Relaxed structures: Al2O3

The outermost plane of Al on both faces of a (100) film of Al2O3 was replaced by Ga or In. The film has 20 atoms in its cell. They relaxed, at the in-plane lattice that an earlier step gave it.

A (100) film of Al2O3, about 12 Å thick, with In for the outermost Al, relaxed in PBEsol (VASP):
20
Lattice="2.9228 0 0 0 5.6406 0 0 0 22.6279" pbc="T T F"
O 1.461 1.402 6.235
O 1.461 4.275 6.216
In 0 2.84 6.486
Al 1.461 0.012 7.304
O 0 0 8.322
O 0 2.863 8.62
Al 1.461 2.828 9.584
Al 0 0.068 10.23
O 1.461 1.246 10.349
O 1.461 4.404 10.429
O 0 5.544 12.199
O 0 3.061 12.279
Al 1.461 4.24 12.398
Al 0 1.48 13.044
O 1.461 1.445 14.008
O 1.461 4.307 14.306
Al 0 4.296 15.324
In 1.461 1.468 16.142
O 0 0.033 16.412
O 0 2.905 16.393
